Relaxed structures: AuBr

In strained AuBr, one Br atom in 16 was replaced by S, Se or Te. All runs used one cell of 32 atoms, in which the atoms and the lattice normal to the strained plane relaxed.

AuBr (Fddd), under +2% of biaxial strain in the (110) plane, relaxed in PBE:
{"group": "Fddd", "origin": 2, "cell": {"a": 9.254, "b": 10.141, "c": 11.048}, "sites": [["Au", "16d", 0, 0, 0.5], ["Br", "16e", 0.0813, 0.375, 0.375]]}

S substituting for Br in AuBr (Fddd), under +2% of biaxial strain in the (110) plane, 1 in 16, spin-polarized, relaxed in PBE:
32
Lattice="-0.0016 0.0014 10.9246 -7.5894 6.7265 0.0002 -2.3423 -10.2891 -5.4624" pbc="T T T"
Au -8.335 -3.663 -4.112
Br -3.997 -8.333 -2.731
Br -1.412 -5.417 -2.731
Au -6.987 1.645 -1.386
Au -6.429 -5.352 -1.35
Au -6.619 -1.658 -1.329
Br -4.43 -4.926 -0.018
Br -8.608 -2 0.042
Br -4.98 1.971 -0.03
Br -1.759 -2.189 0.136
Au -4.492 -6.934 1.361
Au -1.719 -0.121 1.441
Au -5.072 -0.032 1.361
Au -8.559 0.026 1.456
Br -7.803 -4.981 2.731
Br -5.207 -2.052 2.731
S -8.509 1.867 2.731
Br -6.067 4.623 2.731
Au -2.741 -5.13 4.007
Au -3.709 1.643 4.022
Au -2.55 -8.655 4.101
Au -3.218 -1.675 4.101
Br -5.758 1.354 5.327
Br -4.747 -5.422 5.42
Br -8.154 -1.626 5.48
Br -1.24 -1.343 5.493
Au -4.647 -3.407 6.791
Au -1.323 -3.375 6.848
Au -5.615 3.334 6.756
Br -4.642 -1.413 8.194
Br -2.2 1.343 8.194
Au -7.402 4.918 9.631

Se substituting for Br in AuBr (Fddd), under +2% of biaxial strain in the (110) plane, 1 in 16, spin-polarized, relaxed in PBE:
32
Lattice="-0.0032 0.0028 10.9729 -7.5894 6.7265 0.0022 -2.3415 -10.2898 -5.4875" pbc="T T T"
Au -8.242 -3.565 -4.122
Br -3.995 -8.331 -2.744
Br -1.427 -5.434 -2.744
Au -6.343 -5.248 -1.364
Au -6.665 -1.759 -1.359
Au -7.021 1.631 -1.372
Br -4.356 -4.909 0.006
Br -8.647 -2.071 0.024
Br -5.015 1.953 -0.014
Br -1.754 -2.17 0.134
Au -4.446 -6.922 1.376
Au -1.717 -0.109 1.444
Au -8.548 -0.019 1.414
Au -5.118 -0.046 1.384
Br -7.808 -4.985 2.744
Br -5.226 -2.073 2.744
Se -8.446 1.939 2.745
Br -5.982 4.719 2.745
Au -3.698 1.647 4.043
Au -2.545 -8.608 4.109
Au -2.789 -5.123 4.073
Au -3.227 -1.721 4.103
Br -5.74 1.363 5.354
Br -4.814 -5.469 5.463
Br -8.147 -1.55 5.482
Br -1.255 -1.379 5.502
Au -4.742 -3.464 6.847
Au -5.618 3.334 6.795
Au -1.334 -3.409 6.859
Br -4.682 -1.456 8.23
Br -2.194 1.352 8.23
Au -7.404 4.917 9.668

Te substituting for Br in AuBr (Fddd), under +2% of biaxial strain in the (110) plane, 1 in 16, spin-polarized, relaxed in PBE:
32
Lattice="-0.017 0.015 11.0912 -7.5894 6.7266 0.0225 -2.3346 -10.2959 -5.5568" pbc="T T T"
Au -8.145 -3.47 -4.145
Br -4 -8.344 -2.778
Br -1.44 -5.456 -2.778
Au -6.253 -5.147 -1.389
Au -6.686 -1.84 -1.416
Au -7.056 1.606 -1.356
Br -4.286 -4.903 0.026
Br -8.67 -2.162 -0.038
Br -5.054 1.933 0.007
Br -1.772 -2.113 0.081
Au -8.535 -0.084 1.345
Au -4.414 -6.922 1.386
Au -5.161 -0.06 1.418
Au -1.738 -0.08 1.432
Br -7.814 -4.985 2.778
Br -5.244 -2.086 2.778
Te -8.403 1.995 2.79
Br -5.902 4.817 2.79
Au -2.556 -8.569 4.148
Au -3.242 -1.76 4.139
Au -3.673 1.636 4.125
Au -2.861 -5.113 4.212
Br -8.156 -1.473 5.531
Br -5.688 1.358 5.476
Br -4.908 -5.496 5.595
Br -1.278 -1.414 5.55
Au -1.361 -3.441 6.913
Au -5.601 3.332 6.912
Au -4.827 -3.488 6.972
Br -4.704 -1.459 8.324
Br -2.198 1.368 8.324
Au -7.429 4.952 9.759
